Relaxed structures from a DFT study of Ir on B's site in BN (P63/mmc)

They can include metastable forms and reference structures, such as a clean host or a free molecule. Learned potentials proposed many of the starting structures, and made any amorphous part.

A periodic cell (B99IrN100, charge -2), relaxed in r2SCAN+rVV10:
200
Lattice="12.5026 0 0 6.2513 10.8276 0 0 0 13.0573" pbc="T T T"
Ir 12.787 1.611 0.349
N 11.168 0.676 1.064
B 10.017 1.442 1.402
B 17.508 10.124 1.404
N 10.003 2.892 1.535
N 6.252 9.387 1.536
N 8.752 0.723 1.589
B 7.509 1.443 1.627
N 7.498 2.888 1.603
B 6.246 3.606 1.642
B 8.763 3.603 1.58
N 6.245 5.052 1.628
N 8.746 5.054 1.612
B 4.993 5.776 1.645
B 7.498 5.775 1.613
B 10 5.779 1.621
N 4.997 7.219 1.607
N 7.497 7.217 1.611
N 10.001 7.221 1.614
B 8.752 7.94 1.617
B 11.251 7.942 1.641
B 6.249 7.957 1.581
B 16.254 7.952 1.631
N 13.753 9.387 1.647
N 16.252 9.389 1.593
B 15.006 10.11 1.602
N 6.257 0.722 1.67
B 5.003 1.44 1.722
N 4.997 2.887 1.708
B 11.276 3.613 1.717
N 3.746 5.054 1.713
N 11.241 5.076 1.678
B 12.498 5.78 1.718
B 14.999 5.783 1.73
N 12.502 7.227 1.669
N 15.004 7.228 1.678
B 13.752 7.945 1.665
N 8.764 9.367 1.67
N 11.257 9.383 1.663
B 7.514 10.128 1.716
B 10.002 10.103 1.71
B 12.504 10.107 1.66
N 3.772 0.715 1.795
B 3.731 3.6 1.764
N 13.756 5.079 1.804
B 2.486 1.407 1.92
N 2.494 2.886 1.891
B 13.712 3.619 1.922
N 1.298 0.666 2.005
N 12.477 2.96 2
B 1.245 0.726 4.89
B 3.747 0.725 4.935
B 6.251 0.724 4.91
B 8.755 0.725 4.872
B 11.258 0.727 4.88
N 5.001 1.445 4.94
N 7.501 1.445 4.895
N 10.002 1.445 4.874
N 12.5 1.444 4.938
B 2.498 2.887 4.947
B 5 2.889 4.935
B 7.503 2.889 4.894
B 10.005 2.889 4.885
B 12.502 2.884 4.891
N 6.252 3.611 4.917
N 8.751 3.611 4.893
N 11.25 3.611 4.92
B 3.751 5.053 4.936
B 6.252 5.054 4.906
B 8.752 5.054 4.894
B 11.252 5.05 4.914
B 13.752 5.051 4.936
N 5.001 5.776 4.918
N 7.501 5.776 4.9
N 10.001 5.776 4.909
N 12.502 5.776 4.931
N 15.004 5.777 4.941
B 5.002 7.221 4.895
B 7.501 7.221 4.894
B 10 7.219 4.906
B 12.502 7.218 4.916
B 15.004 7.219 4.911
N 6.251 7.941 4.893
N 8.751 7.941 4.908
N 11.252 7.941 4.916
N 13.753 7.942 4.913
N 16.253 7.942 4.895
B 6.252 9.388 4.886
B 8.748 9.387 4.913
B 11.25 9.386 4.915
B 13.754 9.386 4.896
B 16.256 9.388 4.872
N 7.501 10.105 4.92
N 10.002 10.107 4.931
N 12.502 10.107 4.912
N 15.003 10.107 4.882
N 17.503 10.108 4.875
N 2.501 1.445 4.951
N 3.752 3.611 4.959
N 13.754 3.611 4.952
N 8.751 0.722 8.133
N 11.252 0.722 8.143
B 7.501 1.444 8.148
B 10.003 1.444 8.142
N 7.501 2.888 8.146
N 10.001 2.888 8.142
B 8.753 3.609 8.146
N 8.751 5.053 8.146
B 7.502 5.775 8.15
N 5 7.219 8.146
N 7.501 7.219 8.146
B 6.251 7.942 8.146
B 16.252 7.941 8.148
N 6.251 9.384 8.142
N 16.253 9.384 8.134
B 15.003 10.106 8.14
B 17.504 10.107 8.142
N 1.25 0.722 8.177
N 3.75 0.722 8.183
N 6.251 0.722 8.159
B 2.498 1.443 8.196
B 4.999 1.443 8.177
B 12.504 1.445 8.17
N 2.5 2.888 8.198
N 5 2.887 8.176
N 12.502 2.888 8.177
B 3.748 3.608 8.188
B 6.25 3.609 8.161
B 11.254 3.608 8.169
B 13.75 3.608 8.196
N 3.75 5.053 8.176
N 6.251 5.053 8.155
N 11.252 5.054 8.163
N 13.752 5.054 8.184
B 5 5.775 8.161
B 10.003 5.774 8.157
B 12.502 5.774 8.175
B 15.001 5.774 8.177
N 10.002 7.219 8.156
N 12.502 7.219 8.167
N 15.002 7.219 8.16
B 8.752 7.942 8.157
B 11.252 7.941 8.166
B 13.752 7.94 8.162
N 8.752 9.384 8.162
N 11.252 9.384 8.166
N 13.752 9.384 8.151
B 7.501 10.108 8.168
B 10.001 10.106 8.174
B 12.502 10.106 8.162
B 11.239 0.715 11.303
N 9.993 1.45 11.289
N 12.49 1.437 11.276
B 10 2.901 11.34
N 8.742 3.615 11.347
N 6.25 7.93 11.349
B 6.261 9.377 11.341
N 17.503 10.096 11.29
B 6.252 0.726 11.426
B 8.754 0.727 11.353
N 5.005 1.446 11.437
N 7.501 1.447 11.386
B 5 2.889 11.428
B 7.5 2.891 11.384
N 3.755 3.613 11.423
N 6.25 3.611 11.408
N 11.225 3.63 11.378
B 3.751 5.053 11.43
B 6.251 5.054 11.406
B 8.75 5.056 11.38
B 11.245 5.051 11.411
N 5.001 5.774 11.409
N 7.499 5.774 11.389
N 9.996 5.782 11.383
N 15.006 5.778 11.44
B 5.003 7.217 11.385
B 7.503 7.217 11.38
B 10.002 7.219 11.406
B 12.504 7.216 11.447
B 15.006 7.218 11.428
N 8.754 7.933 11.384
N 11.254 7.942 11.429
N 13.756 7.943 11.435
N 16.255 7.939 11.388
B 8.746 9.38 11.412
B 11.25 9.388 11.445
B 13.756 9.387 11.42
B 16.259 9.384 11.353
N 7.505 10.073 11.379
N 12.506 10.108 11.434
N 15.005 10.108 11.371
B 3.743 0.729 11.468
N 2.511 1.448 11.487
B 2.499 2.888 11.465
N 13.761 3.617 11.49
B 13.754 5.044 11.471
N 12.502 5.778 11.452
N 10.004 10.105 11.45
B 1.223 0.697 11.625
B 12.466 2.877 11.627

A periodic cell (B99IrN100, charge -3, atomic moments summing to 0.8 μB), relaxed in r2SCAN+rVV10:
200
Lattice="12.5026 0 0 6.2513 10.8276 0 0 0 13.0573" pbc="T T T"
Ir 12.442 2.047 0.756
N 11.233 5.037 1.537
N 13.735 5.031 1.492
B 12.488 5.742 1.507
N 12.485 7.199 1.524
N 1.342 0.694 1.556
N 3.738 5.041 1.64
B 10 5.746 1.585
B 14.967 5.738 1.559
B 4.98 5.763 1.633
B 7.491 5.764 1.641
N 4.985 7.208 1.613
N 7.487 7.21 1.613
N 9.989 7.2 1.58
N 14.98 7.193 1.572
B 6.236 7.949 1.604
B 8.743 7.928 1.628
B 11.24 7.916 1.576
B 13.732 7.913 1.571
B 16.226 7.918 1.627
N 6.235 9.381 1.581
N 11.244 9.358 1.633
N 13.729 9.357 1.631
B 7.496 10.128 1.609
N 6.237 0.698 1.685
N 11.136 0.674 1.7
B 2.523 1.424 1.738
B 5 1.428 1.721
B 7.474 1.427 1.73
N 4.997 2.873 1.702
N 7.478 2.873 1.714
B 13.678 3.539 1.704
B 3.729 3.589 1.736
B 6.237 3.596 1.68
N 6.237 5.044 1.653
N 8.733 5.041 1.664
N 16.217 9.348 1.689
N 8.75 9.361 1.675
B 9.996 10.086 1.689
B 12.487 10.083 1.651
B 14.977 10.082 1.701
B 17.468 10.115 1.66
N 3.78 0.694 1.757
N 8.692 0.693 1.778
B 9.954 1.412 1.819
N 2.519 2.87 1.848
B 8.742 3.59 1.768
B 11.278 3.566 1.802
N 9.952 2.872 1.921
N 12.492 3.092 2.547
B 12.504 2.886 4.148
N 12.505 1.428 4.607
B 1.233 0.734 4.737
B 11.275 0.734 4.744
N 11.244 3.617 4.673
N 13.769 3.618 4.654
N 2.501 1.447 4.797
N 10.007 1.448 4.822
B 2.487 2.902 4.769
B 10.023 2.902 4.793
B 11.255 5.033 4.772
B 13.757 5.033 4.761
N 12.506 5.777 4.77
B 12.505 7.21 4.841
B 3.741 0.734 4.87
B 6.254 0.731 4.923
B 8.767 0.733 4.887
N 5.003 1.45 4.926
N 7.505 1.45 4.937
B 4.999 2.896 4.93
B 7.51 2.896 4.941
N 3.755 3.616 4.917
N 8.754 3.616 4.938
B 3.751 5.055 4.907
B 6.254 5.059 4.938
B 8.758 5.056 4.919
N 5.005 5.78 4.936
N 7.504 5.78 4.94
N 10.004 5.779 4.899
N 15.007 5.779 4.89
B 5.004 7.223 4.917
B 7.504 7.223 4.918
B 10.005 7.217 4.897
B 15.006 7.217 4.894
N 6.254 7.943 4.917
N 8.754 7.944 4.92
N 11.255 7.944 4.884
N 13.755 7.944 4.884
N 16.256 7.944 4.921
B 6.254 9.392 4.877
B 8.749 9.392 4.891
B 11.253 9.388 4.895
B 13.758 9.388 4.899
B 16.262 9.392 4.899
N 7.503 10.107 4.873
N 10.004 10.111 4.902
N 12.505 10.111 4.911
N 15.006 10.11 4.913
N 17.507 10.107 4.882
N 6.254 3.616 4.956
N 1.241 0.714 8.149
B 2.49 1.437 8.143
B 9.995 1.437 8.149
B 12.494 1.439 8.14
N 2.492 2.878 8.137
N 9.993 2.878 8.144
N 12.494 2.878 8.137
B 3.739 3.599 8.144
B 8.746 3.6 8.149
B 11.247 3.599 8.137
B 13.741 3.599 8.134
N 3.742 5.044 8.146
N 8.743 5.045 8.15
N 11.244 5.044 8.13
N 13.744 5.044 8.126
B 9.996 5.764 8.139
B 12.494 5.763 8.128
B 14.992 5.764 8.136
N 9.994 7.21 8.143
N 12.494 7.21 8.133
N 14.995 7.21 8.142
B 11.245 7.931 8.141
B 13.744 7.931 8.14
N 11.244 9.376 8.149
N 3.742 0.713 8.152
N 6.243 0.713 8.159
N 8.743 0.713 8.156
N 11.244 0.713 8.153
B 4.991 1.435 8.154
B 7.494 1.435 8.157
N 4.992 2.879 8.156
N 7.493 2.879 8.159
B 6.243 3.6 8.158
N 6.243 5.044 8.16
B 4.991 5.765 8.154
B 7.494 5.765 8.155
N 4.992 7.21 8.157
N 7.493 7.21 8.158
B 6.243 7.933 8.158
B 8.744 7.932 8.151
B 16.244 7.932 8.151
N 6.243 9.376 8.158
N 8.743 9.376 8.154
N 13.744 9.376 8.15
N 16.245 9.376 8.156
B 7.492 10.1 8.151
B 9.993 10.098 8.15
B 12.494 10.097 8.152
B 14.995 10.098 8.153
B 17.495 10.1 8.153
B 6.255 0.73 11.445
N 5.006 1.451 11.435
N 7.505 1.451 11.438
B 2.496 2.912 11.43
B 5.005 2.897 11.423
B 7.509 2.896 11.428
B 10.021 2.91 11.448
N 3.764 3.62 11.385
N 6.257 3.617 11.419
N 8.752 3.619 11.397
N 11.245 3.633 11.45
N 13.778 3.636 11.414
B 3.757 5.062 11.387
B 6.256 5.061 11.417
B 8.757 5.061 11.395
B 11.253 5.051 11.403
B 13.765 5.052 11.387
N 5.009 5.785 11.403
N 7.504 5.784 11.405
N 9.999 5.788 11.363
N 12.508 5.786 11.389
N 15.017 5.79 11.351
B 5.007 7.227 11.425
B 7.505 7.226 11.423
B 10.004 7.223 11.393
B 12.507 7.217 11.4
B 15.01 7.224 11.393
N 6.256 7.949 11.434
N 8.754 7.948 11.41
N 11.255 7.948 11.396
N 13.758 7.948 11.396
N 16.26 7.949 11.415
B 11.255 9.389 11.431
B 13.758 9.389 11.433
N 10.006 10.113 11.444
N 12.506 10.112 11.434
N 15.007 10.113 11.449
B 3.749 0.735 11.458
B 8.762 0.734 11.462
N 2.507 1.455 11.472
N 10.003 1.454 11.477
B 6.255 9.394 11.484
B 8.755 9.392 11.451
B 16.259 9.392 11.458
N 7.508 10.111 11.48
N 17.505 10.11 11.487
B 1.262 0.729 11.566
B 11.251 0.729 11.569
N 12.506 1.435 11.663
B 12.524 2.951 11.883

A periodic cell (B99IrN100, charge -1, atomic moments summing to 0.8 μB), relaxed in r2SCAN+rVV10:
200
Lattice="12.5026 0 0 6.2513 10.8276 0 0 0 13.0573" pbc="T T T"
Ir 12.534 1.903 0.356
N 11.124 0.714 1.095
B 17.502 10.138 1.329
N 1.372 0.683 1.371
N 6.255 9.398 1.367
B 7.526 10.119 1.447
B 9.975 1.446 1.496
B 6.25 7.963 1.509
N 6.246 5.057 1.626
B 4.999 5.784 1.635
B 7.497 5.781 1.624
N 5.001 7.228 1.575
N 7.496 7.224 1.585
B 8.753 7.938 1.625
B 16.257 7.956 1.602
N 8.765 9.368 1.635
N 16.255 9.396 1.552
B 15.001 10.106 1.617
N 6.254 0.716 1.706
N 8.732 0.718 1.655
B 2.522 1.421 1.663
B 5.009 1.44 1.729
B 7.495 1.444 1.684
N 5 2.888 1.692
N 7.493 2.889 1.657
N 9.988 2.889 1.681
B 3.743 3.609 1.726
B 6.246 3.611 1.655
B 8.75 3.608 1.671
N 3.752 5.06 1.707
N 8.744 5.057 1.667
B 9.998 5.776 1.683
B 15.006 5.785 1.738
N 10.002 7.216 1.658
N 12.504 7.217 1.699
N 15.008 7.228 1.673
B 11.253 7.934 1.675
B 13.753 7.939 1.678
N 11.259 9.375 1.685
N 13.752 9.38 1.661
B 10.008 10.097 1.692
B 12.504 10.101 1.688
N 3.782 0.71 1.759
N 2.504 2.888 1.779
B 11.259 3.612 1.81
N 11.243 5.066 1.756
N 13.762 5.071 1.838
B 12.501 5.774 1.771
B 13.746 3.618 1.921
N 12.494 2.947 2.071
B 1.25 0.727 4.886
B 3.752 0.727 4.901
B 6.254 0.726 4.902
B 8.757 0.727 4.877
B 11.259 0.728 4.874
N 2.503 1.447 4.911
N 5.004 1.448 4.915
N 7.504 1.448 4.897
N 10.005 1.447 4.882
N 12.505 1.445 4.921
B 2.502 2.89 4.924
B 5.003 2.892 4.914
B 7.505 2.892 4.898
B 10.007 2.891 4.897
B 12.505 2.887 4.897
N 3.754 3.614 4.931
N 6.254 3.614 4.908
N 8.754 3.613 4.905
N 11.254 3.613 4.928
N 13.757 3.613 4.942
B 3.754 5.057 4.919
B 6.254 5.057 4.896
B 8.755 5.056 4.901
B 11.255 5.054 4.927
B 13.756 5.055 4.937
N 5.004 5.779 4.9
N 7.504 5.779 4.892
N 10.004 5.779 4.918
N 12.505 5.779 4.939
N 15.007 5.779 4.934
B 5.004 7.223 4.875
B 7.504 7.223 4.874
B 10.004 7.222 4.903
B 12.505 7.221 4.921
B 15.007 7.222 4.906
N 6.254 7.944 4.861
N 8.754 7.944 4.885
N 11.255 7.944 4.915
N 13.756 7.944 4.912
N 16.256 7.944 4.88
B 6.254 9.39 4.852
B 8.753 9.389 4.877
B 11.254 9.388 4.905
B 13.756 9.388 4.895
B 16.258 9.389 4.862
N 7.504 10.109 4.868
N 10.005 10.109 4.902
N 12.505 10.11 4.907
N 15.006 10.11 4.88
N 17.506 10.11 4.853
N 1.251 0.722 8.121
N 3.751 0.722 8.141
N 6.251 0.722 8.14
N 8.751 0.722 8.113
N 11.252 0.722 8.102
B 2.5 1.444 8.14
B 5.001 1.444 8.145
B 7.502 1.444 8.127
B 10.002 1.445 8.108
B 12.503 1.445 8.114
N 7.501 2.888 8.129
N 10.002 2.888 8.111
N 12.503 2.888 8.128
B 6.251 3.609 8.143
B 8.752 3.609 8.122
B 11.253 3.61 8.129
B 13.751 3.609 8.147
N 6.251 5.053 8.143
N 8.752 5.054 8.129
N 11.253 5.054 8.133
B 5.001 5.775 8.147
B 7.502 5.775 8.134
B 10.003 5.775 8.133
B 12.502 5.775 8.149
N 5.001 7.219 8.134
N 7.502 7.219 8.129
N 10.002 7.219 8.138
B 6.251 7.941 8.124
B 8.752 7.941 8.131
B 11.252 7.941 8.146
B 13.753 7.941 8.15
B 16.253 7.941 8.134
N 6.252 9.384 8.11
N 8.752 9.384 8.127
N 11.253 9.384 8.145
N 13.753 9.384 8.14
N 16.253 9.384 8.116
B 7.502 10.107 8.118
B 10.002 10.106 8.138
B 12.502 10.106 8.143
B 15.003 10.107 8.122
B 17.504 10.107 8.107
N 2.501 2.888 8.152
N 5.001 2.888 8.151
B 3.75 3.609 8.156
N 3.751 5.053 8.159
N 13.753 5.053 8.159
B 15.002 5.775 8.158
N 12.503 7.219 8.153
N 15.003 7.219 8.151
B 11.234 0.705 11.231
N 9.993 1.446 11.222
N 12.498 1.414 11.201
B 9.993 2.897 11.247
N 11.226 3.627 11.23
B 1.256 0.707 11.316
B 8.752 0.725 11.323
N 2.508 1.44 11.333
N 8.742 3.614 11.315
B 11.243 5.053 11.348
B 6.252 9.379 11.311
B 16.25 9.379 11.34
N 7.505 10.093 11.31
N 17.498 10.093 11.26
B 3.752 0.722 11.388
B 6.253 0.724 11.415
N 5.004 1.444 11.416
N 7.501 1.446 11.375
B 2.502 2.883 11.413
B 5.001 2.888 11.421
B 7.499 2.89 11.369
N 3.75 3.608 11.428
N 6.249 3.611 11.408
B 3.749 5.051 11.447
B 6.25 5.054 11.41
B 8.748 5.057 11.361
N 4.999 5.774 11.422
N 7.498 5.777 11.391
N 9.996 5.781 11.367
N 12.5 5.771 11.441
B 5 7.217 11.393
B 7.501 7.219 11.385
B 10.001 7.221 11.406
B 12.503 7.214 11.449
B 15.002 7.215 11.439
N 6.25 7.937 11.355
N 8.752 7.94 11.392
N 11.254 7.941 11.43
N 13.753 7.94 11.446
N 16.251 7.936 11.392
B 8.754 9.382 11.376
B 11.254 9.384 11.428
B 13.755 9.385 11.42
N 10.005 10.105 11.399
N 12.505 10.107 11.428
N 15.003 10.106 11.362
B 12.462 2.879 11.465
N 13.755 3.6 11.477
B 13.75 5.046 11.475
N 15.001 5.771 11.463

A periodic cell (B99IrN100, charge +1, atomic moments summing to 0.8 μB), relaxed in r2SCAN+rVV10:
200
Lattice="12.5026 0 0 6.2513 10.8276 0 0 0 13.0573" pbc="T T T"
N 8.727 0.723 1.441
N 11.171 0.676 1.448
N 16.241 9.364 1.435
B 7.485 1.45 1.531
B 9.958 1.454 1.459
B 16.249 7.924 1.52
N 13.753 9.385 1.536
B 14.994 10.102 1.457
B 17.489 10.064 1.455
N 3.76 0.72 1.649
N 6.247 0.723 1.577
B 5.003 1.446 1.624
N 7.496 2.891 1.582
N 9.996 2.893 1.604
B 6.246 3.612 1.621
B 8.741 3.618 1.59
N 3.749 5.051 1.643
N 6.249 5.053 1.631
N 8.749 5.057 1.605
N 11.246 5.076 1.576
N 13.755 5.063 1.635
B 4.999 5.771 1.613
B 7.498 5.774 1.611
B 9.996 5.786 1.572
B 12.504 5.786 1.596
B 15.005 5.776 1.603
N 5.001 7.214 1.57
N 7.504 7.216 1.601
N 10.005 7.221 1.573
N 12.504 7.224 1.58
N 15 7.215 1.56
B 6.252 7.928 1.584
B 8.758 7.931 1.572
B 11.255 7.943 1.575
B 13.753 7.942 1.557
N 6.252 9.377 1.6
N 8.768 9.368 1.577
N 11.258 9.384 1.588
B 10.012 10.103 1.605
B 12.504 10.107 1.565
N 4.998 2.888 1.655
B 3.751 3.61 1.702
B 11.229 3.651 1.698
B 7.525 10.067 1.695
B 2.525 1.444 1.818
N 2.499 2.888 1.825
B 13.764 3.632 1.815
N 1.355 0.635 1.995
N 12.479 3.024 1.997
Ir 12.286 1.319 2.858
B 6.254 0.72 4.899
B 8.743 0.719 4.916
N 5.007 1.444 4.93
N 7.505 1.444 4.896
B 5.005 2.887 4.937
B 7.502 2.889 4.916
N 6.254 3.609 4.911
N 8.756 3.61 4.941
B 3.754 5.055 4.934
B 6.253 5.053 4.912
B 8.753 5.057 4.929
N 5.003 5.776 4.908
N 7.504 5.775 4.911
N 10.003 5.776 4.928
N 12.505 5.778 4.946
N 15.006 5.778 4.927
B 5.003 7.217 4.911
B 7.506 7.216 4.927
B 10.005 7.219 4.914
B 12.504 7.223 4.902
B 15.003 7.22 4.894
N 6.255 7.942 4.936
N 8.755 7.939 4.927
N 11.254 7.94 4.896
N 13.755 7.942 4.88
N 16.256 7.942 4.89
B 11.257 9.382 4.904
B 13.752 9.382 4.876
B 16.247 9.377 4.913
N 10.007 10.105 4.947
N 12.506 10.106 4.883
N 15.007 10.107 4.885
B 3.765 0.718 4.98
N 10.006 1.447 4.982
B 2.512 2.893 5.036
B 10 2.901 5.005
N 3.754 3.61 4.965
N 11.253 3.618 5.05
B 11.254 5.066 4.977
B 13.758 5.066 4.979
B 6.263 9.373 5.001
B 8.765 9.377 4.976
N 7.51 10.101 5.048
N 17.509 10.106 4.978
B 1.292 0.706 5.094
B 11.229 0.708 5.072
N 2.513 1.445 5.059
N 12.517 1.451 5.06
B 12.511 2.931 5.095
N 13.761 3.619 5.06
N 1.251 0.722 8.202
N 3.752 0.722 8.195
N 6.253 0.722 8.168
N 8.753 0.722 8.166
N 11.254 0.722 8.179
B 2.504 1.444 8.21
B 5.003 1.444 8.186
B 7.502 1.444 8.172
B 10.001 1.444 8.186
B 12.504 1.444 8.21
N 2.502 2.887 8.208
N 5.002 2.887 8.184
N 7.503 2.887 8.173
N 10.003 2.887 8.188
N 12.504 2.887 8.203
B 3.753 3.61 8.196
B 6.252 3.609 8.178
B 8.752 3.61 8.183
B 11.252 3.611 8.202
B 13.755 3.61 8.21
N 3.752 5.053 8.182
N 6.253 5.053 8.172
N 8.753 5.053 8.178
N 11.254 5.053 8.192
N 13.754 5.053 8.195
B 5.002 5.774 8.175
B 7.502 5.774 8.177
B 10.003 5.775 8.185
B 12.504 5.775 8.19
B 15.005 5.774 8.184
N 5.002 7.218 8.168
N 7.503 7.218 8.176
N 10.003 7.218 8.177
N 12.504 7.218 8.171
N 15.005 7.218 8.166
B 6.253 7.938 8.179
B 8.753 7.939 8.184
B 11.253 7.94 8.175
B 13.754 7.94 8.166
B 16.254 7.939 8.168
N 6.252 9.383 8.184
N 8.753 9.383 8.19
N 11.254 9.384 8.171
N 13.754 9.384 8.157
N 16.255 9.384 8.164
B 7.504 10.104 8.199
B 10.004 10.105 8.189
B 12.504 10.105 8.167
B 15.003 10.105 8.165
B 17.504 10.103 8.183
B 1.251 0.72 11.443
B 3.752 0.719 11.437
B 6.252 0.719 11.406
B 8.752 0.72 11.392
B 11.255 0.72 11.419
N 5.002 1.441 11.429
N 7.502 1.441 11.399
N 10.003 1.441 11.411
N 12.504 1.441 11.437
B 5.002 2.885 11.433
B 7.502 2.885 11.413
B 10.003 2.886 11.422
B 12.504 2.884 11.448
N 3.751 3.606 11.446
N 6.252 3.606 11.426
N 8.753 3.607 11.422
N 11.253 3.607 11.442
B 3.752 5.05 11.431
B 6.252 5.05 11.423
B 8.753 5.051 11.422
B 11.253 5.051 11.433
B 13.754 5.05 11.438
N 5.002 5.772 11.423
N 7.502 5.772 11.423
N 10.003 5.772 11.426
N 12.503 5.772 11.431
N 15.004 5.772 11.427
B 5.002 7.215 11.407
B 7.503 7.215 11.417
B 10.003 7.216 11.419
B 12.503 7.216 11.412
B 15.004 7.215 11.403
N 6.252 7.938 11.412
N 8.753 7.937 11.42
N 11.253 7.938 11.414
N 13.754 7.938 11.399
N 16.254 7.937 11.394
B 6.253 9.381 11.413
B 8.753 9.381 11.426
B 11.253 9.381 11.412
B 13.753 9.381 11.389
B 16.254 9.381 11.388
N 7.502 10.103 11.431
N 10.003 10.103 11.427
N 12.503 10.103 11.401
N 15.004 10.103 11.382
N 17.505 10.103 11.405
N 2.501 1.441 11.454
B 2.501 2.885 11.454
N 13.753 3.606 11.457

A periodic cell (B99IrN100, charge -2), relaxed in r2SCAN+rVV10:
200
Lattice="12.5026 0 0 6.2513 10.8276 0 0 0 13.0573" pbc="T T T"
Ir 12.389 1.976 0.758
N 1.335 0.725 1.333
N 13.728 5.033 1.491
B 14.971 5.738 1.542
N 6.235 9.383 1.539
B 7.478 10.139 1.498
B 2.526 1.444 1.611
N 3.741 5.041 1.609
N 6.245 5.044 1.631
B 4.986 5.763 1.612
B 7.493 5.769 1.628
B 9.992 5.775 1.638
B 12.499 5.763 1.576
N 4.991 7.207 1.599
N 7.491 7.214 1.585
N 9.987 7.22 1.589
N 12.49 7.211 1.552
N 14.984 7.191 1.565
B 6.239 7.947 1.574
B 8.737 7.948 1.597
B 11.243 7.931 1.588
B 13.741 7.922 1.578
B 16.231 7.913 1.622
N 8.739 9.39 1.599
N 11.246 9.372 1.62
N 13.738 9.364 1.639
B 9.996 10.098 1.634
N 3.772 0.706 1.685
N 6.246 0.707 1.691
B 5.005 1.435 1.698
B 7.49 1.43 1.733
N 5.002 2.879 1.678
N 7.5 2.878 1.699
B 13.668 3.546 1.686
B 3.733 3.593 1.689
B 6.248 3.599 1.663
B 8.755 3.599 1.748
N 8.743 5.046 1.672
N 11.235 5.064 1.681
N 16.224 9.344 1.703
B 12.495 10.091 1.654
B 14.988 10.083 1.717
B 17.471 10.1 1.696
N 8.714 0.699 1.791
N 11.165 0.655 1.839
N 2.507 2.875 1.753
B 9.984 1.399 1.881
N 9.998 2.883 1.912
B 11.252 3.652 2.025
N 12.501 3.064 2.536
B 12.517 2.887 4.199
N 12.512 1.436 4.638
N 11.25 3.624 4.681
N 13.774 3.625 4.66
B 1.241 0.74 4.758
B 11.279 0.74 4.775
N 2.507 1.455 4.789
B 2.495 2.909 4.772
B 10.026 2.908 4.83
B 11.26 5.045 4.796
B 13.764 5.043 4.773
N 12.51 5.784 4.788
B 3.748 0.74 4.867
B 6.258 0.737 4.933
B 8.769 0.74 4.913
N 5.007 1.457 4.922
N 10.012 1.457 4.851
B 5.004 2.903 4.928
N 3.76 3.623 4.906
B 3.756 5.064 4.907
B 6.258 5.067 4.947
B 8.762 5.064 4.939
N 5.009 5.788 4.938
N 10.009 5.786 4.919
N 15.011 5.787 4.891
B 5.007 7.231 4.93
B 7.507 7.232 4.932
B 10.009 7.226 4.915
B 12.51 7.219 4.86
B 15.01 7.226 4.907
N 6.257 7.951 4.931
N 8.758 7.952 4.929
N 11.259 7.95 4.899
N 13.759 7.952 4.898
N 16.26 7.953 4.934
B 6.258 9.399 4.897
B 8.754 9.399 4.9
B 11.257 9.395 4.906
B 13.761 9.396 4.918
B 16.265 9.4 4.923
N 7.508 10.115 4.882
N 10.008 10.118 4.902
N 12.509 10.118 4.923
N 15.01 10.119 4.933
N 17.512 10.116 4.909
N 7.51 1.458 4.952
B 7.513 2.903 4.957
N 6.259 3.623 4.959
N 8.76 3.623 4.953
N 7.508 5.788 4.951
N 1.242 0.717 8.137
N 3.743 0.718 8.14
B 2.491 1.441 8.129
B 4.992 1.44 8.145
B 12.494 1.442 8.132
N 2.493 2.883 8.12
N 4.993 2.883 8.145
N 12.494 2.882 8.131
B 3.74 3.604 8.128
B 11.247 3.603 8.134
B 13.742 3.604 8.117
N 3.743 5.048 8.13
N 11.245 5.048 8.135
N 13.745 5.049 8.116
B 4.991 5.77 8.145
B 9.996 5.769 8.145
B 12.495 5.768 8.125
B 14.993 5.769 8.123
N 9.994 7.214 8.146
N 12.494 7.214 8.131
N 14.995 7.215 8.132
B 8.744 7.936 8.15
B 11.245 7.936 8.14
B 13.744 7.935 8.136
B 16.244 7.936 8.144
N 8.744 9.38 8.148
N 11.244 9.38 8.146
N 13.744 9.38 8.149
B 7.493 10.103 8.143
B 9.993 10.103 8.143
B 12.494 10.101 8.149
B 17.495 10.104 8.15
N 6.243 0.718 8.156
N 8.743 0.717 8.161
N 11.244 0.718 8.153
B 7.494 1.44 8.159
B 9.995 1.44 8.153
N 7.494 2.883 8.164
N 9.994 2.883 8.153
B 6.243 3.605 8.155
B 8.746 3.605 8.157
N 6.243 5.049 8.157
N 8.744 5.049 8.158
B 7.494 5.77 8.157
N 4.993 7.214 8.15
N 7.494 7.215 8.157
B 6.243 7.937 8.153
N 6.243 9.38 8.153
N 16.245 9.38 8.154
B 14.995 10.102 8.153
N 3.768 3.629 11.342
B 3.76 5.071 11.348
N 15.018 5.798 11.33
B 3.754 0.742 11.408
B 6.257 0.739 11.419
N 2.509 1.464 11.421
N 5.008 1.461 11.398
N 7.507 1.459 11.429
B 2.506 2.92 11.392
B 5.01 2.906 11.381
B 7.513 2.904 11.419
N 6.262 3.626 11.391
N 8.76 3.626 11.427
N 13.785 3.642 11.412
B 6.259 5.069 11.387
B 8.76 5.068 11.414
B 13.769 5.062 11.392
N 5.012 5.793 11.364
N 7.508 5.791 11.393
N 10.007 5.792 11.411
N 12.511 5.791 11.429
B 5.008 7.235 11.385
B 7.508 7.234 11.392
B 10.009 7.232 11.396
B 12.509 7.227 11.405
B 15.012 7.234 11.369
N 6.259 7.956 11.393
N 8.758 7.954 11.384
N 11.258 7.956 11.397
N 13.759 7.956 11.385
N 16.261 7.958 11.384
B 6.258 9.399 11.432
B 8.76 9.397 11.399
B 11.257 9.399 11.408
B 13.759 9.398 11.414
B 16.259 9.399 11.429
N 7.511 10.116 11.414
N 10.008 10.123 11.403
N 12.508 10.121 11.415
N 15.008 10.121 11.433
B 1.272 0.729 11.503
B 8.761 0.74 11.458
B 11.255 0.73 11.549
N 10.006 1.458 11.499
B 10.022 2.913 11.506
B 11.26 5.061 11.48
N 17.508 10.116 11.453
N 12.515 1.437 11.642
N 11.252 3.635 11.589
B 12.561 2.938 11.874
